Relaxed structures: HfCuGe2

Films of HfCuGe2 with (101) faces were cut to different thicknesses. Each has the bulk's composition, and bare surfaces. The in-plane lattice was held at the bulk's, and all atoms relaxed.

The (101) surface of HfCuGe2 (P4/nmm), 3.5 Å film, relaxed in r2SCAN:
8
Lattice="9.8395 0 0 0 3.7676 0 0 0 15.9601" pbc="T T F"
Ge 8.302 0 6.629
Cu 9.642 1.884 6.876
Ge 4.462 0 7.537
Hf 6.529 1.884 7.617
Hf 1.106 0 8.343
Ge 3.173 1.884 8.423
Cu 7.833 0 9.085
Ge 9.172 1.884 9.331

The (101) surface of HfCuGe2 (P4/nmm), 3.5 Å film, relaxed in PBEsol:
8
Lattice="9.719 0 0 0 3.756 0 0 0 15.9601" pbc="T T F"
Ge 8.334 0 6.645
Cu 9.686 1.878 6.887
Hf 6.5 1.878 7.495
Ge 4.548 0 7.726
Ge 2.994 1.878 8.234
Hf 1.042 0 8.465
Cu 7.575 0 9.073
Ge 8.927 1.878 9.316

The (101) surface of HfCuGe2 (P4/nmm), 6.9 Å film, relaxed in r2SCAN:
16
Lattice="9.8395 0 0 0 3.7676 0 0 0 19.4243" pbc="T T F"
Ge 7.941 0 6.502
Ge 3.979 0 6.976
Cu 9.118 1.884 7.27
Hf 6.159 1.884 7.872
Hf 1.44 0 8.11
Ge 3.485 1.884 8.712
Cu 8.377 0 8.93
Ge 0.081 1.884 9.56
Ge 6.085 0 9.864
Cu 7.628 1.884 10.494
Ge 2.681 0 10.712
Hf 4.726 1.884 11.315
Hf 0.006 0 11.553
Cu 6.888 0 12.154
Ge 2.186 1.884 12.448
Ge 8.064 1.884 12.923

The (101) surface of HfCuGe2 (P4/nmm), 6.9 Å film, relaxed in PBEsol:
16
Lattice="9.719 0 0 0 3.756 0 0 0 19.4243" pbc="T T F"
Ge 7.868 0 6.511
Ge 3.987 0 7.006
Cu 9.062 1.878 7.272
Hf 6.133 1.878 7.878
Hf 1.413 0 8.062
Ge 3.451 1.878 8.752
Cu 8.286 0 8.939
Ge 0.126 1.878 9.577
Ge 5.964 0 9.847
Cu 7.523 1.878 10.485
Ge 2.64 0 10.672
Hf 4.677 1.878 11.362
Hf 9.676 0 11.547
Cu 6.748 0 12.152
Ge 2.103 1.878 12.418
Ge 7.941 1.878 12.914

The (101) surface of HfCuGe2 (P4/nmm), 10.4 Å film, relaxed in r2SCAN:
24
Lattice="9.8395 0 0 0 3.7676 0 0 0 22.8884" pbc="T T F"
Ge 7.951 0 6.556
Ge 4.046 0 6.963
Cu 9.16 1.884 7.144
Hf 6.222 1.884 7.94
Hf 1.454 0 8.075
Ge 3.498 1.884 8.643
Cu 8.34 0 8.983
Ge 0.008 1.884 9.445
Ge 6.101 0 9.926
Ge 2.702 0 10.583
Cu 7.629 1.884 10.625
Hf 4.688 1.884 11.384
Hf 0.008 0 11.504
Cu 6.907 0 12.263
Ge 1.994 1.884 12.305
Ge 8.435 1.884 12.962
Ge 4.688 0 13.443
Cu 6.196 1.884 13.905
Ge 1.198 0 14.246
Hf 3.242 1.884 14.814
Hf 8.314 0 14.948
Cu 5.376 0 15.745
Ge 0.651 1.884 15.926
Ge 6.585 1.884 16.333

The (101) surface of HfCuGe2 (P4/nmm), 10.4 Å film, relaxed in PBEsol:
24
Lattice="9.719 0 0 0 3.756 0 0 0 22.8884" pbc="T T F"
Ge 7.883 0 6.562
Ge 4.056 0 6.989
Cu 9.106 1.878 7.172
Hf 6.196 1.878 7.948
Hf 1.441 0 8.053
Ge 3.473 1.878 8.671
Cu 8.272 0 8.984
Ge 0.072 1.878 9.483
Ge 6.023 0 9.919
Ge 2.679 0 10.57
Cu 7.546 1.878 10.623
Hf 4.644 1.878 11.386
Hf 9.714 0 11.503
Cu 6.812 0 12.265
Ge 1.959 1.878 12.318
Ge 8.335 1.878 12.97
Ge 4.567 0 13.406
Cu 6.086 1.878 13.904
Ge 1.165 0 14.217
Hf 3.198 1.878 14.835
Hf 8.161 0 14.941
Cu 5.251 0 15.716
Ge 0.582 1.878 15.9
Ge 6.475 1.878 16.327
